Relaxed structures: HfSn2S2Se4

In HfSn2S2Se4, a fraction x of the Se atoms was replaced by Te. Every composition used one cell of 9 atoms with 4 of these sites, and the atoms and the lattice relaxed.

HfSn2S2Se4 (Cm), relaxed in rev-vdW-DF2 (VASP):
{"group": "Cm", "cell": {"a": 13.982, "b": 3.764, "c": 8.827, "beta": 103.81}, "sites": [["Hf", "2a", 0.3359, 0, 0.6738], ["S", "2a", 0.0212, 0.5, 0.8012], ["S", "2a", 0.3085, 0.5, 0.8517], ["Se", "2a", 0.1377, 0, 0.5432], ["Se", "2a", 0.1979, 0, 0.1307], ["Se", "2a", 0.3662, 0.5, 0.4705], ["Se", "2a", 0.4656, 0, 0.1956], ["Sn", "2a", 0.0005, 0, 0.9958], ["Sn", "2a", 0.1666, 0.5, 0.3375]]}
